Relaxed structures: Al2CS

Films of Al2CS with (11-20) faces were cut to different thicknesses. Each has the bulk's composition, and bare surfaces. Indices refer to the conventional cell of the ordered crystal (R-3m). The in-plane lattice was held at the bulk's, and all atoms relaxed.

Al2CS (R-3m), relaxed in PBE (Quantum ESPRESSO):
{"group": "R-3m", "cell": {"a": 3.209, "c": 16.486}, "sites": [["Al", "6c", 0, 0, 0.2706], ["C", "3a", 0, 0, 0], ["S", "3b", 0, 0, 0.5]]}

The (11-20) surface of Al2CS (R-3m), 4.8 Å film, relaxed in PBE (Quantum ESPRESSO):
12
Lattice="5.7992 -0.0001 0 -1.7751 5.2662 0 0 0 16.2062" pbc="T T F"
S 2.9 0 6.264
Al 0.515 1.321 6.697
Al 3.509 3.945 6.697
C -0.888 2.633 7.277
C 0 0 8.103
Al 3.963 1.055 8.103
S 2.012 2.633 8.103
Al 0.061 4.211 8.103
C -0.888 2.633 8.929
Al 0.515 1.321 9.509
Al 3.509 3.945 9.509
S 2.9 0 9.943

The (11-20) surface of Al2CS (R-3m), 6.4 Å film, relaxed in PBE (Quantum ESPRESSO):
16
Lattice="5.7992 -0.0001 0 -1.7751 5.2662 0 0 0 17.8093" pbc="T T F"
S 2.9 0 6.3
C -0.888 2.633 6.631
Al 0.63 1.372 6.691
Al 3.394 3.894 6.691
Al 4.174 1.283 7.913
Al -0.15 3.983 7.913
C 0 0 8.021
S 2.012 2.633 8.094
S 2.9 0 9.715
C -0.888 2.633 9.789
Al 0.738 1.35 9.896
Al 3.287 3.917 9.896
Al 4.281 1.261 11.118
Al -0.257 4.005 11.118
C 0 0 11.179
S 2.012 2.633 11.509

The (11-20) surface of Al2CS (R-3m), 8.0 Å film, relaxed in PBE (Quantum ESPRESSO):
20
Lattice="5.7992 -0.0001 0 -1.7751 5.2662 0 0 0 19.4124" pbc="T T F"
S 2.9 0 6.317
C -0.888 2.633 6.633
Al 0.624 1.366 6.672
Al 3.4 3.9 6.672
Al 4.125 1.339 7.988
Al -0.101 3.927 7.988
C 0 0 8.08
S 2.012 2.633 8.069
S 2.9 0 9.706
Al 0.55 1.247 9.706
C -0.888 2.633 9.706
Al 3.474 4.019 9.706
C 0 0 11.333
S 2.012 2.633 11.343
Al 4.125 1.339 11.424
Al -0.101 3.927 11.424
Al 0.624 1.366 12.74
Al 3.4 3.9 12.74
C -0.888 2.633 12.78
S 2.9 0 13.095

The (11-20) surface of Al2CS (R-3m), 9.6 Å film, relaxed in PBE (Quantum ESPRESSO):
24
Lattice="5.7992 -0.0001 0 -1.7751 5.2662 0 0 0 21.0155" pbc="T T F"
S 2.9 0 6.294
Al 0.619 1.365 6.675
C -0.888 2.633 6.657
Al 3.406 3.902 6.675
Al 4.125 1.313 7.97
Al -0.101 3.953 7.97
C 0 0 8.06
S 2.012 2.633 8.051
S 2.9 0 9.689
Al 0.624 1.225 9.725
C -0.888 2.633 9.742
Al 3.4 4.041 9.725
C 0 0 11.274
Al 4.287 1.408 11.291
S 2.012 2.633 11.326
Al -0.263 3.858 11.291
S 2.9 0 12.964
Al 0.787 1.32 13.045
C -0.888 2.633 12.955
Al 3.237 3.946 13.045
Al 4.293 1.268 14.341
Al -0.269 3.998 14.341
C 0 0 14.359
S 2.012 2.633 14.722
